Relaxed structures: NbWTi2O8

One point defect at a time was put into NbWTi2O8: O vacancy (site 4 of 4); Ti vacancy (site 1 of 2); H interstitial. The perfect cell has 24 atoms. Its lattice was held, and the atoms relaxed.

NbWTi2O8 (Cmm2), relaxed in r2SCAN:
{"group": "Cmm2", "cell": {"a": 6.667, "b": 6.735, "c": 5.884}, "sites": [["Nb", "2b", 0, 0.5, 0.4975], ["O", "4d", 0.2055, 0.5, 0.2507], ["O", "4d", 0.2112, 0.5, 0.7488], ["O", "4e", 0, 0.2023, 0.5105], ["O", "4e", 0, 0.2158, 0.9891], ["Ti", "2a", 0, 0, 0.2229], ["Ti", "2b", 0, 0.5, 0.0137], ["W", "2a", 0, 0, 0.7675]]}

NbWTi2O8 (Cmm2), relaxed in PBEsol:
{"group": "Cmm2", "cell": {"a": 6.665, "b": 6.719, "c": 5.855}, "sites": [["Nb", "2b", 0, 0.5, 0.4938], ["O", "4d", 0.2036, 0.5, 0.2471], ["O", "4d", 0.2057, 0.5, 0.7501], ["O", "4e", 0, 0.1998, 0.5095], ["O", "4e", 0, 0.2037, 0.9942], ["Ti", "2a", 0, 0, 0.2432], ["Ti", "2b", 0, 0.5, 0.004], ["W", "2a", 0, 0, 0.7572]]}

A neutral O vacancy (site 4 of 4) in NbWTi2O8 (Cmm2), 24-atom cell, relaxed in r2SCAN:
23
Lattice="0 6.6674 0 -6.7354 0 0 3.3677 -3.3337 5.8841" pbc="T T T"
O -4.745 3.334 0.02
O -2.02 3.334 0.031
Ti -0.085 3.334 0.087
Ti -3.385 3.334 1.291
O 0.011 1.97 1.398
O 0.011 4.698 1.398
O -3.273 1.333 1.524
O -3.273 5.335 1.524
Ti -0.044 0 1.629
Nb -3.146 0 2.941
O 1.358 0 2.935
Nb -0.045 3.334 2.924
O -4.717 3.334 3.003
O -2.038 3.334 3.016
W -0.159 0 4.177
O -3.355 -1.357 4.391
O -3.355 1.357 4.391
O -0.012 -1.91 4.511
O -0.012 1.91 4.511
W -3.39 3.334 4.481
O -1.998 3.334 5.806
Ti -0.045 3.334 5.839
O 2.015 3.334 5.786

A neutral O vacancy (site 4 of 4) in NbWTi2O8 (Cmm2), 24-atom cell, relaxed in PBEsol:
23
Lattice="0 6.6648 0 -6.7193 0 0 3.3597 -3.3324 5.8545" pbc="T T T"
O -4.738 3.332 0.015
O -1.998 3.332 0.001
Ti -0.043 3.332 0.085
Ti -3.333 3.332 1.28
O 0.013 1.959 1.388
O 0.013 4.705 1.388
O -3.27 1.347 1.513
O -3.27 5.318 1.513
Ti -0.07 0 1.61
Nb -3.249 0 2.909
O 1.353 0 2.928
Nb -0.023 3.332 2.903
O -4.723 3.332 3.01
O -2.031 3.332 2.991
W -0.16 0 4.192
O -3.345 -1.364 4.361
O -3.345 1.364 4.361
O -0.019 -1.907 4.497
O -0.019 1.907 4.497
W -3.355 3.332 4.462
O -1.995 3.332 5.796
Ti -0.007 3.332 5.803
O 2 3.332 5.77

A neutral Ti vacancy (site 1 of 2) in NbWTi2O8 (Cmm2), 24-atom cell, relaxed in r2SCAN:
23
Lattice="0 6.6674 0 -6.7354 0 0 3.3677 -3.3337 5.8841" pbc="T T T"
Ti 0 3.334 0.026
Ti -3.368 3.334 1.335
Ti 0 0 1.509
O 0 2.035 1.469
O 0 4.633 1.469
O -3.368 1.444 1.554
O -3.368 5.223 1.554
Nb -3.368 0 2.665
O -1.365 0 2.936
O 1.365 0 2.936
O -4.712 3.334 3.039
O -2.023 3.334 3.039
Nb 0 3.334 3.07
O 0 -1.867 4.278
O 0 1.867 4.278
O -3.368 -1.358 4.434
O -3.368 1.358 4.434
W 0 0 4.485
W -3.368 3.334 4.536
O -1.407 0 5.835
O 1.407 0 5.835
O -2.127 3.334 5.877
O 2.127 3.334 5.877

A neutral Ti vacancy (site 1 of 2) in NbWTi2O8 (Cmm2), 24-atom cell, relaxed in PBEsol:
23
Lattice="0 6.6648 0 -6.7193 0 0 3.3597 -3.3324 5.8545" pbc="T T T"
Ti 0 3.332 0.018
Ti -3.36 3.332 1.374
Ti 0 0 1.459
O 0 2.031 1.452
O 0 4.634 1.452
O -3.36 1.448 1.565
O -3.36 5.217 1.565
Nb -3.36 0 2.679
O -1.353 0 2.938
O 1.353 0 2.938
O -4.69 3.332 3.013
O -2.03 3.332 3.013
Nb 0 3.332 3.037
O 0 -1.875 4.25
O 0 1.875 4.25
O -3.36 -1.351 4.415
W 0 0 4.442
O -3.36 1.351 4.415
W -3.36 3.332 4.494
O -1.378 0 5.806
O 1.378 0 5.806
O -2.116 3.332 5.853
O 2.116 3.332 5.853

A neutral H interstitial in NbWTi2O8 (Cmm2), 24-atom cell, relaxed in r2SCAN:
25
Lattice="0 6.6674 0 -6.7354 0 0 3.3677 -3.3337 5.8841" pbc="T T T"
O -1.313 0.153 0.046
O -1.875 3.172 0.048
O -4.744 3.319 0.04
O -5.39 6.594 0.026
H -1.413 1.125 0.107
Ti -3.487 6.566 0.154
Ti -3.31 3.275 1.297
O -3.326 1.33 1.483
O 0.089 1.928 1.543
O 0.017 4.658 1.532
O -3.245 5.212 1.511
Ti 0.123 -0.063 1.677
Nb -3.288 -0.04 2.945
Nb 0.118 3.282 2.934
O -1.308 -0.013 3.032
O -1.93 3.235 3.018
O 1.45 -0.087 3.064
O -4.64 3.313 3.06
W -3.231 3.299 4.327
O 0.016 -2.027 4.463
O -3.281 -1.439 4.547
O 0.102 1.91 4.471
W 0.051 -0.063 4.553
O -3.398 1.383 4.557
Ti -3.302 -0.017 5.837

A neutral H interstitial in NbWTi2O8 (Cmm2), 24-atom cell, relaxed in PBEsol:
25
Lattice="0 6.6648 0 -6.7193 0 0 3.3597 -3.3324 5.8545" pbc="T T T"
O -1.311 0.165 0.043
O -4.718 3.315 0.043
O -5.371 6.59 0.018
H -1.402 1.153 0.116
O -1.883 3.161 0.054
Ti -3.473 6.562 0.13
Ti -3.303 3.273 1.327
O -3.324 1.321 1.468
O 0.087 1.915 1.523
O 0.015 4.663 1.514
O -3.242 5.217 1.5
Ti 0.125 -0.062 1.679
Nb -3.28 -0.038 2.926
Nb 0.101 3.281 2.911
O -1.309 -0.01 3.036
O -1.922 3.233 2.992
O -4.638 3.31 3.035
O 1.461 -0.087 3.075
W -3.237 3.295 4.311
O 0.017 -2.029 4.435
O 0.107 1.911 4.443
O -3.269 -1.44 4.52
W 0.055 -0.066 4.513
O -3.391 1.378 4.539
Ti -3.29 -0.023 5.815
